Hexagonal WMoN2F2 from first principles

WMoN2F2 was built from WMoN2Cl2 (P-6m2; itself made from MoS2 by substitution) by replacing Cl by F.

How was it computed?
Structure relaxed by PBE+D3(BJ) in the program VASP.

Computing times, on virtual CPUs of a shared server
Method | k-points | One run
PBE+D3(BJ) (VASP) | 15×15×4 | 3.1 min on 1 CPU
One run is the wall time to compute the 6-atom cell from scratch, at fixed geometry with those k-points, plus any analysis of its bands, orbitals and charges, which differs between methods.

A machine-learned potential finds that this structure, once disturbed, distorts and gains at least 668 meV per atom. The density of states is a broadened average over interpolated bands, and can be 20% or more from the value at the Fermi level itself.

Where are the atoms?
The crystal is hexagonal (P-6m2). Its primitive cell in fractional coordinates:
a, b, c = 2.872, 2.872, 10.127 Å; α, β, γ = 90°, 90°, 120°
N 0.3333 0.6667 0.1144
N 0.3333 0.6667 0.8856
F 0.6667 0.3333 0.3475
F 0.6667 0.3333 0.6525
Mo 0.6667 0.3333 0
W 0.3333 0.6667 0.5

What does the calculation predict?
Formation energy (eV/atom): PBE+D3(BJ) gives −0.204
Volume per atom (Å³): PBE+D3(BJ) gives 12.06
Density of states at E_F (states/eV per atom): PBE+D3(BJ) gives 1.25

It has no band gap in PBE+D3(BJ). Local-orbital vdW-DF-cx in the program SIESTA disagrees on the formation energy, giving −0.556 eV/atom.